Relaxed structures: SrCu6As2

In SrCu6As2, every Sr atom was replaced by La or Eu. Each began in the structure of SrCu6As2, and the atoms and the lattice relaxed within its symmetry.

SrCu6As2 (P4/mmm), relaxed in PBEsol (VASP):
{"group": "P4/mmm", "cell": {"a": 4.088, "c": 8.403}, "sites": [["As", "2h", 0.5, 0.5, 0.1816], ["Cu", "1b", 0, 0, 0.5], ["Cu", "1d", 0.5, 0.5, 0.5], ["Cu", "4i", 0, 0.5, 0.3314], ["Sr", "1a", 0, 0, 0]]}

LaCu6As2 (P4/mmm), relaxed in PBEsol (VASP):
{"group": "P4/mmm", "cell": {"a": 3.967, "c": 8.642}, "sites": [["As", "2h", 0.5, 0.5, 0.1663], ["Cu", "1b", 0, 0, 0.5], ["Cu", "1d", 0.5, 0.5, 0.5], ["Cu", "4i", 0, 0.5, 0.3257], ["La", "1a", 0, 0, 0]]}

LaCu6As2 (P4/mmm), held on the lattice of SrCu6As2, relaxed in r2SCAN (VASP):
{"group": "P4/mmm", "cell": {"a": 4.116, "c": 8.523}, "sites": [["As", "2h", 0.5, 0.5, 0.1764], ["Cu", "1b", 0, 0, 0.5], ["Cu", "1d", 0.5, 0.5, 0.5], ["Cu", "4i", 0, 0.5, 0.3326], ["La", "1a", 0, 0, 0]]}

LaCu6As2 (P4/mmm), held on the lattice of SrCu6As2, relaxed in PBEsol (VASP):
{"group": "P4/mmm", "cell": {"a": 4.087, "c": 8.404}, "sites": [["As", "2h", 0.5, 0.5, 0.1714], ["Cu", "1b", 0, 0, 0.5], ["Cu", "1d", 0.5, 0.5, 0.5], ["Cu", "4i", 0, 0.5, 0.329], ["La", "1a", 0, 0, 0]]}
